Crystal record: MgGeSe2 (P63mc)

MgGeSe2 was built from CdSnS2 (P63mc; itself made from InSe by substitution) by replacing Cd by Mg, then replacing Sn by Ge, then replacing S by Se.

Method
We optimised the atoms and lattice with plane-wave r2SCAN+rVV10 in our DFT code, keeping the symmetry. We then ran the hybrid HSE06 (VASP) on the result. For comparison we relaxed it with rVV10 (our DFT code).

Computing times, on virtual CPUs of a shared AMD EPYC server
Method | k-points | One run
r2SCAN+rVV10 (our DFT code) | 7×7×2 | 48 s on 1 CPU
r2SCAN+rVV10 (VASP) | 7×7×2 | not given
rVV10 (our DFT code) | 7×7×2 | 30 s on 1 CPU
r2SCAN (GPAW) | 7×7×2 | not given
MVS (VASP) | 7×7×2 | not given
DSH (our DFT code) | 4×4×1 | 72 s on 1 CPU
HSE06 (VASP) | 4×4×1 | not given
One run is the wall time to compute the 8-atom cell from scratch, at fixed geometry with those k-points, plus any analysis of its bands, orbitals and charges, which differs between methods. One run of DSH (our DFT code) leaves out the run for its permittivity.

Properties
Property | Method and value
Band gap (eV) | r2SCAN+rVV10 gives 1.42, HSE06 gives 1.80, rVV10 gives 1.24
Formation energy (eV/atom) | r2SCAN+rVV10 gives −0.680, rVV10 gives −0.657
Volume per atom (Å³) | r2SCAN+rVV10 gives 25.73, rVV10 gives 26.90
Bulk modulus (GPa) | rVV10 gives 36
Harmonic-mean electron mass (m_e) | r2SCAN+rVV10 gives 0.353, rVV10 gives 0.348
Harmonic-mean hole mass (m_e) | r2SCAN+rVV10 gives 0.76, rVV10 gives 0.84

In r2SCAN+rVV10 the gap is indirect; the valence edge is mainly Se p and Ge s; the conduction edge is mainly Ge p.

Stability
At 0 K, r2SCAN+rVV10 finds no imaginary vibration at the zone centre.

Structure
data_MgGeSe2
_symmetry_space_group_name_H-M 'P63mc'
_symmetry_Int_Tables_number 186
_cell_length_a 4.003
_cell_length_b 4.003
_cell_length_c 14.833
_cell_angle_alpha 90
_cell_angle_beta 90
_cell_angle_gamma 120
loop_
_atom_site_label
_atom_site_fract_x
_atom_site_fract_y
_atom_site_fract_z
Se1 0.6667 0.3333 0.083
Se2 0.6667 0.3333 0.3391
Mg1 0.3333 0.6667 0.4047
Ge1 0.3333 0.6667 0.1732

Mg has 4 Se at 2.51 to 2.64 Å; Ge has 3 Se at 2.67 Å.